Tetragonal LaAgTe2 from first principles

LaAgTe2 was built from TbAgTe2 (P-421m) by replacing Tb by La.

How was it computed?
Structure relaxed by PBEsol in our DFT code. Relaxed separately: the hybrid HSE06 (our DFT code) and the machine-learned potential MACE-MPA-0+D3(BJ).

Computing times, on virtual CPUs of a shared AMD EPYC server
Method | k-points | One run
PBEsol (our DFT code) | 4×4×3 | 82 s on 4 CPUs
r2SCAN (VASP) | 4×4×3 | not given
r2SCANh (our DFT code) | 3×3×2 | 3.1 min on 16 CPUs
HSE06 (our DFT code) | 3×3×2 | 5.5 min on 12 CPUs
HSE06 (VASP) | 2×2×2 | not given
MACE-MPA-0+D3(BJ) | n/a | under 1 s on 1 CPU
One run is the wall time to compute the 16-atom cell from scratch, at fixed geometry with those k-points, plus any analysis of its bands, orbitals and charges, which differs between methods. Semilocal runs correct the energies, forces and stresses of r2SCANh (our DFT code) and HSE06 (our DFT code) for a coarse k-mesh, and a single run's time leaves them out.

Spin-orbit coupling is left out of the properties listed below, though the crystal holds Te. The HSE06 k-mesh is coarse, which can put its gap about 0.05 eV off.

Where are the atoms?
The crystal is tetragonal (P-421m). Its 16-atom cell in extended XYZ format, in Å:
16
Lattice="7.1657 0 0 0 7.1657 0 0 0 9.8608" pbc="T T T"
Ag 0 0 0
Ag 3.583 3.583 0
Ag 0 0 4.93
Ag 3.583 3.583 4.93
Te 2.152 1.431 3.554
Te 1.431 5.013 1.376
Te 5.013 5.735 3.554
Te 5.735 2.152 1.376
Te 2.152 1.431 8.485
Te 1.431 5.013 6.306
Te 5.013 5.735 8.485
Te 5.735 2.152 6.306
La 3.583 0 1
La 0 3.583 3.931
La 3.583 0 5.93
La 0 3.583 8.861

La has 6 Te at 3.07 to 3.26 Å; Ag has 4 Te at 2.93 Å.

What does the calculation predict?
Property | PBEsol | HSE06 | MACE-MPA-0+D3(BJ)
Band gap (eV) | 0.99 | 1.66 | n/a
Formation energy (eV/atom) | −0.940 | −1.207 | −0.973
Volume per atom (Å³) | 31.65 | 33.65 | 31.54
Bulk modulus (GPa) | n/a | n/a | 33
Harmonic-mean electron mass (m_e) | n/a | 0.328 | n/a
Harmonic-mean hole mass (m_e) | n/a | 0.50 | n/a

In PBEsol the valence edge is mainly Te p; the conduction edge is mainly Ag s and La d. r2SCAN in our DFT code has no result, as it didn't converge within the allowed steps.

What is known of its stability?
At 0 K, PBEsol finds no imaginary vibration at the zone centre.